Relaxed structures: ZrPt3Se5Te3

Biaxial strain was applied to ZrPt3Se5Te3 in the (0001) plane. Positive strain is tensile. Indices refer to the conventional cell of the ordered crystal (P3m1). The atoms and the rest of the lattice relaxed, so that the only stress is the imposed one.

ZrPt3Se5Te3 (P3m1), -1% biaxial strain in the (0001) plane, relaxed in PBE+D3(BJ) (VASP):
{"group": "P3m1", "cell": {"a": 3.825, "c": 21.362}, "sites": [["Pt", "1a", 0, 0, 0.2612], ["Pt", "1a", 0, 0, 0.4981], ["Pt", "1a", 0, 0, 0.7353], ["Se", "1b", "1/3", "2/3", 0.0813], ["Se", "1b", "1/3", "2/3", 0.3193], ["Se", "1b", "1/3", "2/3", 0.5587], ["Se", "1c", "2/3", "1/3", 0.2019], ["Se", "1c", "2/3", "1/3", 0.9338], ["Te", "1b", "1/3", "2/3", 0.8051], ["Te", "1c", "2/3", "1/3", 0.4306], ["Te", "1c", "2/3", "1/3", 0.6669], ["Zr", "1a", 0, 0, 0.0077]]}

ZrPt3Se5Te3 (P3m1), +1% biaxial strain in the (0001) plane, relaxed in PBE+D3(BJ) (VASP):
{"group": "P3m1", "cell": {"a": 3.903, "c": 20.887}, "sites": [["Pt", "1a", 0, 0, 0.2625], ["Pt", "1a", 0, 0, 0.4974], ["Pt", "1a", 0, 0, 0.7347], ["Se", "1b", "1/3", "2/3", 0.0811], ["Se", "1b", "1/3", "2/3", 0.3201], ["Se", "1b", "1/3", "2/3", 0.5576], ["Se", "1c", "2/3", "1/3", 0.2039], ["Se", "1c", "2/3", "1/3", 0.9337], ["Te", "1b", "1/3", "2/3", 0.8035], ["Te", "1c", "2/3", "1/3", 0.4307], ["Te", "1c", "2/3", "1/3", 0.6669], ["Zr", "1a", 0, 0, 0.0078]]}

ZrPt3Se5Te3 (P3m1), +2% biaxial strain in the (0001) plane, relaxed in PBE+D3(BJ) (VASP):
{"group": "P3m1", "cell": {"a": 3.941, "c": 20.664}, "sites": [["Pt", "1a", 0, 0, 0.2631], ["Pt", "1a", 0, 0, 0.4971], ["Pt", "1a", 0, 0, 0.7344], ["Se", "1b", "1/3", "2/3", 0.081], ["Se", "1b", "1/3", "2/3", 0.3204], ["Se", "1b", "1/3", "2/3", 0.5571], ["Se", "1c", "2/3", "1/3", 0.2049], ["Se", "1c", "2/3", "1/3", 0.9338], ["Te", "1b", "1/3", "2/3", 0.8027], ["Te", "1c", "2/3", "1/3", 0.4308], ["Te", "1c", "2/3", "1/3", 0.6669], ["Zr", "1a", 0, 0, 0.0078]]}

ZrPt3Se5Te3 (P3m1), +2% biaxial strain in the (0001) plane, other dimensions held, relaxed in PBE+D3(BJ) (VASP):
{"group": "P3m1", "cell": {"a": 3.941, "c": 21.12}, "sites": [["Pt", "1a", 0, 0, 0.2645], ["Pt", "1a", 0, 0, 0.4975], ["Pt", "1a", 0, 0, 0.7328], ["Se", "1b", "1/3", "2/3", 0.0794], ["Se", "1b", "1/3", "2/3", 0.3209], ["Se", "1b", "1/3", "2/3", 0.5564], ["Se", "1c", "2/3", "1/3", 0.2072], ["Se", "1c", "2/3", "1/3", 0.9349], ["Te", "1b", "1/3", "2/3", 0.8002], ["Te", "1c", "2/3", "1/3", 0.4323], ["Te", "1c", "2/3", "1/3", 0.6664], ["Zr", "1a", 0, 0, 0.0075]]}
